LiAgIn4Se6I2 (P1)

LiAgIn4Se6I2 was modelled from AgIn2Se3I (Cm) by replacing 50% of the Ag by Li in an ordered pattern.

Method
PBEsol: plane-wave DFT (VASP), gave the structure
HSE06: hybrid DFT (VASP), at the PBEsol geometry
PET-MAD-S 1.6: machine-learned potential, relaxed for itself

Computing times, on virtual CPUs of a shared Intel Xeon server
Method | k-points | One run
PBEsol (VASP) | 4×4×4 | not given
r2SCAN (GPAW) | 4×4×4 | 21 min on 8 CPUs
TASK (VASP) | 4×4×4 | not given
SCAN0 (VASP) | 2×2×2 | not given
HSE06 (VASP) | 2×2×2 | not given
PET-MAD-S 1.6 | n/a | under 1 s on 1 CPU
One run is the wall time to compute the 14-atom cell from scratch, at fixed geometry with those k-points, plus any analysis of its bands, orbitals and charges, which differs between methods.

Spin-orbit coupling is left out of the properties listed below, though the crystal holds I. The formation energy's elemental references include the I2 molecule.

Properties
Property | Method and value
Band gap (eV) | PBEsol gives 0.77, HSE06 gives 1.78
Formation energy (eV/atom) | PBEsol gives −0.592, PET-MAD-S 1.6 gives −0.771
Volume per atom (Å³) | PBEsol gives 29.76, PET-MAD-S 1.6 gives 30.83
Bulk modulus (GPa) | PET-MAD-S 1.6 gives 24

In PBEsol the gap is direct in this ordered cell; the valence edge is mainly Se p and Ag d; the conduction edge is mainly Se p and In s. SCAN0 typically makes a semiconductor's gap 0.7 eV too wide. The hybrid SCAN0 in the program VASP disagrees on the band gap, giving 2.62 eV.

Stability
At 0 K, PET-MAD-S 1.6 finds no imaginary vibration at the zone centre.

Structure
Triclinic, P1 (No. 1), with a = 7.212 Å, b = 8.251 Å, c = 8.483 Å, α = 119.1°, β = 90.1°, γ = 106.6°
Se (0.102, 0.371, 0.204), (0.103, 0.883, 0.202), (0.606, 0.400, 0.497), (0.603, 0.898, 0.495), (0.143, 0.388, 0.705), (0.134, 0.887, 0.706)
Li (0.997, 0.001, 0.003)
Ag (0.002, 0.502, 0.003)
In (0.479, 0.513, 0.288), (0.479, 0.015, 0.288), (0.993, 0.510, 0.523), (0.992, 0.009, 0.522)
I (0.596, 0.875, 0.953), (0.589, 0.372, 0.950)